Relaxed structures: Ba3SiO

In Ba3SiO, one O atom in 8 was replaced by N or S. All runs used one cell of 40 atoms, in which the atoms and the lattice relaxed.

N substituting for O in Ba3SiO (Pnma), 1 in 8, relaxed in r2SCAN:
40
Lattice="-7.6194 0.0128 7.5649 7.6168 -0.0143 7.5621 -0.0188 10.7568 -0.0011" pbc="T T T"
N 0 0 0
O -0.009 5.378 -0.001
Ba 0.126 2.638 0.6
Ba -1.671 5.767 2.116
Ba -1.608 10.305 2.144
O -3.81 0.006 3.782
O 3.808 -0.007 3.781
O -3.819 5.385 3.782
O 3.799 5.371 3.78
Si 0.217 8.005 3.758
Si -0.229 2.696 3.915
Ba -3.948 8.095 4.293
Ba 3.683 8.075 4.298
Ba 1.663 0.377 5.4
Ba 1.668 5.005 5.431
Ba -2.169 0.377 5.917
Ba -2.143 5.029 5.901
Ba 5.474 4.976 5.933
Ba 5.45 0.423 6.006
Ba -0.096 8.07 7.077
Si -3.979 2.72 7.511
Si 3.555 2.728 7.524
O -0.001 -0.001 7.563
O -0.011 5.378 7.563
Si -3.576 8.027 7.602
Si 3.958 8.035 7.615
Ba 0.075 2.685 8.049
Ba -5.471 10.332 9.12
Ba 2.121 5.726 9.224
Ba -5.496 5.779 9.193
Ba 2.148 10.378 9.209
Ba -1.689 5.75 9.695
Ba -1.684 10.379 9.726
Ba -3.705 2.68 10.827
Ba 3.926 2.66 10.833
Si 0.208 8.059 11.21
Si -0.238 2.75 11.368
Ba 1.587 0.45 12.982
Ba 1.649 4.989 13.009
Ba -0.148 8.118 14.526

N substituting for O in Ba3SiO (Pnma), 1 in 8, relaxed in PBEsol:
40
Lattice="-7.5238 0.0148 7.4443 7.5172 -0.0163 7.4375 -0.0216 10.5998 -0.0011" pbc="T T T"
N 0 0 0
O -0.011 5.3 -0.001
Ba 0.137 2.601 0.615
Ba -1.645 5.694 2.092
Ba -1.581 10.137 2.124
O -3.762 0.007 3.722
O 3.759 -0.008 3.719
O -3.773 5.307 3.722
O 3.748 5.292 3.718
Si 0.236 7.886 3.692
Si -0.25 2.658 3.867
Ba -3.911 7.979 4.24
Ba 3.63 7.956 4.241
Ba 1.63 0.375 5.299
Ba 1.636 4.927 5.332
Ba -2.152 0.382 5.833
Ba -2.127 4.946 5.816
Ba 5.395 4.893 5.845
Ba 5.362 0.427 5.922
Ba -0.111 7.954 6.952
O -0.003 -0.001 7.441
Si -3.957 2.68 7.38
Si 3.484 2.691 7.39
O -0.014 5.299 7.44
Si -3.512 7.907 7.49
Si 3.928 7.918 7.501
Ba 0.083 2.645 7.928
Ba -5.424 5.705 9.036
Ba -5.391 10.171 8.958
Ba 2.124 10.216 9.048
Ba 2.099 5.653 9.065
Ba -1.664 5.672 9.548
Ba -1.658 10.223 9.582
Ba -3.658 2.642 10.64
Ba 3.883 2.619 10.641
Si 0.222 7.94 11.014
Si -0.264 2.712 11.189
Ba 1.553 0.462 12.757
Ba 1.616 4.904 12.788
Ba -0.165 7.998 14.266

N substituting for O in Ba3SiO (Pnma), 1 in 8, relaxed in r2SCAN+D3(BJ)-ATM:
40
Lattice="-7.5839 0.0132 7.5379 7.5787 -0.0146 7.5325 -0.0192 10.7115 -0.001" pbc="T T T"
N 0 0 0
O -0.01 5.356 -0.001
Ba 0.121 2.628 0.6
Ba -1.666 5.743 2.107
Ba -1.604 10.261 2.135
Si 0.211 7.972 3.747
O -3.792 0.007 3.769
O 3.789 -0.007 3.766
O 3.78 5.348 3.766
O -3.802 5.362 3.768
Si -0.223 2.685 3.9
Ba 3.673 8.041 4.281
Ba -3.927 8.061 4.278
Ba 1.655 0.37 5.382
Ba 1.661 4.988 5.413
Ba -2.158 0.375 5.894
Ba -2.131 5.008 5.877
Ba 5.449 4.956 5.907
Ba 5.423 0.42 5.98
Ba -0.096 8.036 7.052
O -0.003 -0.001 7.535
Si -3.959 2.709 7.485
Si 3.541 2.717 7.496
O -0.012 5.355 7.535
Si -3.565 7.994 7.573
Si 3.935 8.002 7.585
Ba 0.072 2.674 8.017
Ba -5.448 10.29 9.09
Ba 2.107 5.702 9.192
Ba -5.474 5.754 9.162
Ba 2.134 10.335 9.175
Ba -1.685 5.722 9.656
Ba -1.68 10.34 9.687
Ba 3.903 2.649 10.791
Ba -3.698 2.669 10.788
Si 0.198 8.025 11.169
Si -0.235 2.738 11.322
Ba 1.58 0.449 12.934
Ba 1.641 4.967 12.962
Ba -0.146 8.082 14.469

S substituting for O in Ba3SiO (Pnma), 1 in 8, relaxed in r2SCAN:
40
Lattice="-7.7773 -0.0018 7.5854 7.7753 -0.0067 7.5834 -0.0034 10.8606 -0.0061" pbc="T T T"
S 0 0 0
O -0.002 5.43 -0.003
Ba 0.218 2.912 0.734
Ba -1.676 5.939 2.201
Ba -1.71 10.286 2.403
O -3.889 -0.001 3.793
O 3.888 -0.003 3.792
O -3.89 5.429 3.79
O 3.886 5.427 3.789
Si 0.368 8.084 3.758
Si -0.341 2.726 3.98
Ba -4.142 8.117 4.395
Ba 3.763 8.1 4.422
Ba 1.554 0.416 5.354
Ba 1.628 5.001 5.399
Ba 5.311 0.521 5.927
Ba 5.497 4.898 5.962
Ba -2.232 5.032 5.98
Ba -2.282 0.428 6.062
Ba -0.135 8.127 7.047
Si -4.173 2.755 7.476
Si 3.501 2.757 7.503
O -0.001 -0.004 7.584
O -0.003 5.426 7.581
Si -3.506 8.095 7.66
Si 4.167 8.097 7.687
Ba 0.129 2.725 8.116
Ba 2.277 10.424 9.101
Ba 2.227 5.82 9.183
Ba -5.503 5.954 9.2
Ba -5.316 10.331 9.236
Ba -1.634 5.851 9.764
Ba -1.559 10.436 9.808
Ba -3.768 2.752 10.741
Ba 4.137 2.735 10.768
Si 0.336 8.126 11.183
Si -0.374 2.768 11.404
Ba 1.705 0.566 12.759
Ba 1.671 4.913 12.962
Ba -0.223 7.94 14.428

S substituting for O in Ba3SiO (Pnma), 1 in 8, relaxed in PBEsol:
40
Lattice="-7.6726 0.0011 7.4579 7.6722 -0.0092 7.4574 -0.0071 10.698 -0.0058" pbc="T T T"
S 0 0 0
O -0.004 5.349 -0.003
Ba 0.23 2.866 0.747
Ba -1.653 5.856 2.167
Ba -1.686 10.115 2.369
O -3.836 0.001 3.729
O 3.836 -0.005 3.729
O -3.84 5.35 3.726
O 3.833 5.344 3.726
Si 0.383 7.961 3.686
Si -0.354 2.684 3.935
Ba -4.095 7.999 4.331
Ba 3.711 7.978 4.358
Ba 1.532 0.408 5.256
Ba 1.605 4.923 5.3
Ba 5.232 0.523 5.843
Ba 5.424 4.814 5.872
Ba -2.207 4.954 5.885
Ba -2.252 0.424 5.963
Ba -0.136 8.007 6.923
Si -4.134 2.712 7.335
Si 3.428 2.72 7.368
O 0 -0.004 7.458
O -0.004 5.345 7.455
Si -3.435 7.97 7.542
Si 4.126 7.978 7.575
Ba 0.129 2.683 7.986
Ba 2.245 10.266 8.946
Ba 2.2 5.736 9.024
Ba -5.432 5.875 9.038
Ba -5.24 10.167 9.067
Ba -1.613 5.767 9.61
Ba -1.54 10.281 9.653
Ba -3.719 2.712 10.552
Ba 4.088 2.69 10.579
Si 0.347 8.006 10.974
Si -0.39 2.729 11.223
Ba 1.678 0.574 12.54
Ba 1.645 4.834 12.743
Ba -0.237 7.823 14.163

S substituting for O in Ba3SiO (Pnma), 1 in 8, relaxed in r2SCAN+D3(BJ)-ATM:
40
Lattice="-7.7352 0.0006 7.5556 7.7345 -0.009 7.5548 -0.0067 10.8125 -0.006" pbc="T T T"
S 0 0 0
O -0.003 5.406 -0.003
Ba 0.214 2.898 0.735
Ba -1.672 5.911 2.189
Ba -1.703 10.24 2.394
Si 0.359 8.048 3.746
O -3.868 0 3.778
O 3.867 -0.005 3.777
O -3.871 5.407 3.775
O 3.864 5.402 3.774
Si -0.333 2.712 3.965
Ba -4.119 8.084 4.375
Ba 3.748 8.065 4.403
Ba 1.55 0.408 5.332
Ba 1.624 4.981 5.378
Ba 5.284 0.519 5.907
Ba 5.473 4.876 5.94
Ba -2.268 0.422 6.037
Ba -2.218 5.013 5.955
Ba -0.131 8.092 7.024
Si -4.146 2.742 7.449
Si 3.488 2.746 7.479
O 0 -0.004 7.555
O -0.004 5.402 7.552
Si -3.495 8.059 7.626
Si 4.139 8.062 7.655
Ba 0.123 2.712 8.081
Ba 2.21 5.791 9.149
Ba 2.261 10.382 9.067
Ba -5.481 5.928 9.164
Ba -5.291 10.285 9.197
Ba -1.632 5.823 9.726
Ba -1.557 10.396 9.772
Ba -3.756 2.74 10.702
Ba 4.112 2.72 10.729
Si 0.326 8.092 11.14
Si -0.366 2.757 11.358
Ba 1.696 0.564 12.71
Ba 1.665 4.893 12.915
Ba -0.221 7.906 14.369
